Relaxed structures: Ti3Pt2PdZn2Al

The amount of Mn in Ti3Pt2PdZn2Al was varied, by putting it in place of one Ti atom (site 1 of 2) in cells of 27 and 18 atoms. In each cell the atoms and the lattice relaxed.

Ti3Pt2PdZn2Al (Amm2), relaxed in HISS (doubtful: the cells may be in different spin or electronic states, so their differences needn't come from the stated change):
{"group": "Amm2", "cell": {"a": 2.811, "b": 12.864, "c": 7.393}, "sites": [["Al", "2b", 0.5, 0, 0.6546], ["Pd", "2a", 0, 0, 0.3699], ["Pt", "4e", 0.5, 0.164, 0.8595], ["Ti", "2a", 0, 0, 0.0004], ["Ti", "4d", 0, 0.1907, 0.5481], ["Zn", "4e", 0.5, 0.1473, 0.2172]]}

Mn substituting for Ti (site 1 of 2) in Ti3Pt2PdZn2Al (Amm2), 11.1% Mn, spin-polarized, relaxed in r2SCAN (doubtful: the cells may be in different spin or electronic states, so their differences needn't come from the stated change):
{"group": "Amm2", "cell": {"a": 8.512, "b": 12.864, "c": 7.419}, "sites": [["Al", "2b", 0.5, 0, 0.3434], ["Al", "4c", 0.1666, 0, 0.3424], ["Mn", "2a", 0, 0, 0.0037], ["Pd", "2a", 0, 0, 0.6252], ["Pd", "4c", 0.3344, 0, 0.6299], ["Pt", "4e", 0.5, 0.1642, 0.1394], ["Pt", "8f", 0.1667, 0.1643, 0.1405], ["Ti", "4c", 0.3363, 0, 0.9988], ["Ti", "4d", 0, 0.1914, 0.4529], ["Ti", "8f", 0.3332, 0.1898, 0.4532], ["Zn", "4e", 0.5, 0.1479, 0.7827], ["Zn", "8f", 0.1669, 0.146, 0.7843]]}

Mn substituting for Ti (site 1 of 2) in Ti3Pt2PdZn2Al (Amm2), 11.1% Mn, spin-polarized, relaxed in PBEsol:
{"group": "Amm2", "cell": {"a": 8.329, "b": 12.827, "c": 7.395}, "sites": [["Al", "2b", 0.5, 0, 0.3411], ["Al", "4c", 0.1651, 0, 0.3405], ["Mn", "2a", 0, 0, 0.0013], ["Pd", "2a", 0, 0, 0.6278], ["Pd", "4c", 0.3334, 0, 0.6296], ["Pt", "4e", 0.5, 0.1627, 0.1381], ["Pt", "8f", 0.1656, 0.1635, 0.1398], ["Ti", "4c", 0.3273, 0, 0.9968], ["Ti", "4d", 0, 0.1891, 0.4551], ["Ti", "8f", 0.3332, 0.1892, 0.4544], ["Zn", "4e", 0.5, 0.1485, 0.7835], ["Zn", "8f", 0.1651, 0.1473, 0.7857]]}

Mn substituting for Ti (site 1 of 2) in Ti3Pt2PdZn2Al (Amm2), 11.1% Mn, spin-polarized, relaxed in HSE06 (doubtful: the cells may be in different spin or electronic states, so their differences needn't come from the stated change):
{"group": "Amm2", "cell": {"a": 8.487, "b": 12.893, "c": 7.458}, "sites": [["Al", "2b", 0.5, 0, 0.3443], ["Al", "4c", 0.1676, 0, 0.3421], ["Mn", "2a", 0, 0, 0.0028], ["Pd", "2a", 0, 0, 0.6217], ["Pd", "4c", 0.3342, 0, 0.6292], ["Pt", "4e", 0.5, 0.1642, 0.1395], ["Pt", "8f", 0.1673, 0.1646, 0.1405], ["Ti", "4c", 0.339, 0, 0.0005], ["Ti", "4d", 0, 0.1902, 0.4519], ["Ti", "8f", 0.3334, 0.189, 0.4535], ["Zn", "4e", 0.5, 0.1479, 0.7829], ["Zn", "8f", 0.1686, 0.1462, 0.7849]]}

Mn substituting for Ti (site 1 of 2) in Ti3Pt2PdZn2Al (Amm2), 11.1% Mn, spin-polarized, relaxed in HISS (doubtful):
{"group": "Amm2", "cell": {"a": 8.489, "b": 12.903, "c": 7.454}, "sites": [["Al", "2b", 0.5, 0, 0.3427], ["Al", "4c", 0.1681, 0, 0.3431], ["Mn", "2a", 0, 0, 0.0033], ["Pd", "2a", 0, 0, 0.6217], ["Pd", "4c", 0.3339, 0, 0.6286], ["Pt", "4e", 0.5, 0.1648, 0.1399], ["Pt", "8f", 0.1672, 0.1649, 0.1404], ["Ti", "4c", 0.3374, 0, 0.0028], ["Ti", "4d", 0, 0.1908, 0.45], ["Ti", "8f", 0.334, 0.1892, 0.4538], ["Zn", "4e", 0.5, 0.1476, 0.7837], ["Zn", "8f", 0.1692, 0.1462, 0.784]]}

Mn substituting for Ti (site 1 of 2) in Ti3Pt2PdZn2Al (Amm2), 16.7% Mn, spin-polarized, relaxed in r2SCAN (doubtful: the cells may be in different spin or electronic states, so their differences needn't come from the stated change):
{"group": "Imm2", "cell": {"a": 5.704, "b": 12.823, "c": 7.407}, "sites": [["Al", "4c", 0.2497, 0, 0.6564], ["Mn", "2a", 0, 0, 0.9993], ["Pd", "2a", 0, 0, 0.3762], ["Pd", "2b", 0, 0.5, 0.8674], ["Pt", "8e", 0.2494, 0.3365, 0.3607], ["Ti", "2b", 0, 0.5, 0.4952], ["Ti", "4d", 0, 0.1923, 0.5501], ["Ti", "4d", 0, 0.3111, 0.044], ["Zn", "8e", 0.2485, 0.146, 0.2168]]}

Mn substituting for Ti (site 1 of 2) in Ti3Pt2PdZn2Al (Amm2), 16.7% Mn, spin-polarized, relaxed in PBEsol:
{"group": "Imm2", "cell": {"a": 5.539, "b": 12.82, "c": 7.394}, "sites": [["Al", "4c", 0.2476, 0, 0.6614], ["Mn", "2a", 0, 0, 0.0001], ["Pd", "2a", 0, 0, 0.3745], ["Pd", "2b", 0, 0.5, 0.8712], ["Pt", "8e", 0.2488, 0.1636, 0.8601], ["Ti", "2b", 0, 0.5, 0.5034], ["Ti", "4d", 0, 0.1909, 0.5453], ["Ti", "4d", 0, 0.3124, 0.0446], ["Zn", "8e", 0.2469, 0.1467, 0.2141]]}

Mn substituting for Ti (site 1 of 2) in Ti3Pt2PdZn2Al (Amm2), 16.7% Mn, spin-polarized, relaxed in HSE06 (doubtful: the cells may be in different spin or electronic states, so their differences needn't come from the stated change):
{"group": "Imm2", "cell": {"a": 5.694, "b": 12.864, "c": 7.442}, "sites": [["Al", "4c", 0.2493, 0.5, 0.1558], ["Mn", "2a", 0, 0, 0.9995], ["Pd", "2a", 0, 0, 0.3798], ["Pd", "2b", 0, 0.5, 0.8666], ["Pt", "8e", 0.248, 0.3363, 0.3603], ["Ti", "2b", 0, 0.5, 0.4925], ["Ti", "4d", 0, 0.1932, 0.5542], ["Ti", "4d", 0, 0.3127, 0.0414], ["Zn", "8e", 0.2484, 0.1459, 0.2166]]}

Mn substituting for Ti (site 1 of 2) in Ti3Pt2PdZn2Al (Amm2), 16.7% Mn, spin-polarized, relaxed in HISS (doubtful):
{"group": "Imm2", "cell": {"a": 5.698, "b": 12.89, "c": 7.424}, "sites": [["Al", "4c", 0.2487, 0.5, 0.8443], ["Mn", "2a", 0, 0, 0.0009], ["Pd", "2a", 0, 0, 0.6202], ["Pd", "2b", 0, 0.5, 0.1331], ["Pt", "8e", 0.248, 0.3361, 0.6402], ["Ti", "2b", 0, 0.5, 0.5096], ["Ti", "4d", 0, 0.1933, 0.4453], ["Ti", "4d", 0, 0.3121, 0.9575], ["Zn", "8e", 0.2495, 0.354, 0.283]]}
